Crystal record: ZrSiP2 (Pm)

The starting structure is a calculated one from the Alexandria database (agm003192882).

We optimised the atoms and lattice with plane-wave PBEsol in our DFT code, keeping the symmetry. For comparison we relaxed it with the machine-learned potential PET-OMAD-S, r2SCAN (VASP) and BEEF-vdW (VASP).

Computing times, on virtual CPUs of a shared AMD EPYC server
Method | k-points | One run
PBEsol (our DFT code) | 11×10×8 | 44 s on 1 CPU
BEEF-vdW (VASP) | 11×10×8 | not given
r2SCAN (VASP) | 11×10×8 | not given
HSE06 (our DFT code) | 10×10×8 | 50 s on 4 CPUs
RPA@r2SCAN (VASP) | n/a | not given
PET-OMAD-S | n/a | under 1 s on 1 CPU
One run is the wall time to compute the 4-atom cell from scratch, at fixed geometry with those k-points, plus any analysis of its bands, orbitals and charges, which differs between methods. The RPA's time for a cell covers about twenty starts of its program, on the primitive cell and several k-meshes, which count as one run.

The formation energy's elemental references include orthorhombic P. BEEF-vdW is a GGA with nonlocal correlation for dispersion forces, fitted with surface chemistry in mind. The density of states is a broadened average over interpolated bands, and can be 20% or more from the value at the Fermi level itself.

Formation energy (eV/atom): PBEsol gives −0.865, PET-OMAD-S gives −0.848, r2SCAN gives −0.842, BEEF-vdW gives −0.752
Volume per atom (Å³): PBEsol gives 16.38, PET-OMAD-S gives 16.45, r2SCAN gives 16.97, BEEF-vdW gives 16.96
Bulk modulus (GPa): PBEsol gives 127, PET-OMAD-S gives 116
Density of states at E_F (states/eV per atom): PBEsol gives 0.03, r2SCAN gives 0.03, BEEF-vdW gives 0.04
Shear modulus (GPa): PBEsol gives 90, PET-OMAD-S gives 76
Debye temperature from elasticity (K): PBEsol gives 574, PET-OMAD-S gives 530
Highest phonon at Γ (cm⁻¹): PBEsol gives 498, PET-OMAD-S gives 493

It has no band gap in PBEsol, and the states at the Fermi level are mainly Zr d and P p. It has none in HSE06 either.

At 0 K, PBEsol finds no imaginary vibration in a supercell of 128 atoms. The RPA's numerical error is about 5 meV per atom in a crystal with a clear gap and 15 in one without, or at times three times that, so it doesn't resolve smaller differences. In RPA@r2SCAN (VASP), at the PBEsol geometry and so with some strain energy, this crystal's formation energy from the elements is −0.825 eV/atom.

The crystal is monoclinic (Pm). Its primitive cell in extended XYZ format, in Å:
4
Lattice="3.6502 0 -0.0093 0 3.6212 0 -1.8273 0 4.9616" pbc="T T T"
Si 1.346 1.811 2.922
P -0.119 0 2.878
P 1.83 1.811 0.755
Zr 3.644 0 -0.006